Relaxed structures: CaMn2Sb2

Films of CaMn2Sb2 with (11-20) faces were cut to different thicknesses. Each has the bulk's composition, and bare surfaces. Indices refer to the conventional cell of the ordered crystal (P-3m1). The in-plane lattice was held at the bulk's, and all atoms relaxed.

CaMn2Sb2 (P-3m1), spin-polarized, not the ground state, relaxed in PBEsol (VASP):
{"group": "P-3m1", "cell": {"a": 4.173, "c": 7.601}, "sites": [["Ca", "1a", 0, 0, 0], ["Mn", "2d", "1/3", "2/3", 0.3951], ["Sb", "2d", "1/3", "2/3", 0.7364]]}

The (11-20) surface of CaMn2Sb2 (P-3m1), 4.2 Å film, spin-polarized, not the ground state, relaxed in PBEsol (VASP):
10
Lattice="7.5981 0 0 0 7.2299 0 0 0 15.0857" pbc="T T F"
Sb 2.016 1.306 6.235
Sb 5.583 5.924 6.235
Mn 4.601 1.016 6.807
Ca 0 3.615 6.795
Mn 2.997 6.214 6.807
Ca 0 0 8.291
Mn 2.997 2.599 8.279
Mn 4.601 4.631 8.279
Sb 5.583 2.309 8.851
Sb 2.016 4.92 8.851

The (11-20) surface of CaMn2Sb2 (P-3m1), 6.3 Å film, spin-polarized, not the ground state, relaxed in PBEsol (VASP):
15
Lattice="7.5981 0 0 0 7.2299 0 0 0 17.1715" pbc="T T F"
Sb 2.149 1.325 6.237
Sb 5.449 5.904 6.237
Ca 0 3.615 6.359
Mn 4.616 0.889 7.206
Mn 2.983 6.341 7.206
Ca 0 0 8.586
Mn 2.923 2.079 8.586
Sb 5.678 2.758 8.586
Sb 1.92 4.472 8.586
Mn 4.675 5.151 8.586
Mn 4.616 0.889 9.965
Mn 2.983 6.341 9.965
Ca 0 3.615 10.813
Sb 2.149 1.325 10.935
Sb 5.449 5.904 10.935

The (11-20) surface of CaMn2Sb2 (P-3m1), 8.3 Å film, spin-polarized, not the ground state, relaxed in PBEsol (VASP):
20
Lattice="7.5981 0 0 0 7.2299 0 0 0 19.2572" pbc="T T F"
Sb 2.074 1.369 6.238
Sb 5.524 5.86 6.238
Ca 0 3.615 6.418
Mn 4.621 0.959 6.839
Mn 2.977 6.271 6.839
Ca 0 0 8.365
Mn 3.001 2.197 8.579
Sb 5.661 2.585 8.582
Sb 1.937 4.645 8.582
Mn 4.597 5.033 8.579
Sb 1.937 1.03 10.675
Mn 4.597 1.418 10.678
Mn 3.001 5.812 10.678
Sb 5.661 6.2 10.675
Ca 0 3.615 10.892
Mn 2.977 2.656 12.418
Mn 4.621 4.574 12.418
Ca 0 0 12.84
Sb 5.524 2.245 13.019
Sb 2.074 4.984 13.019
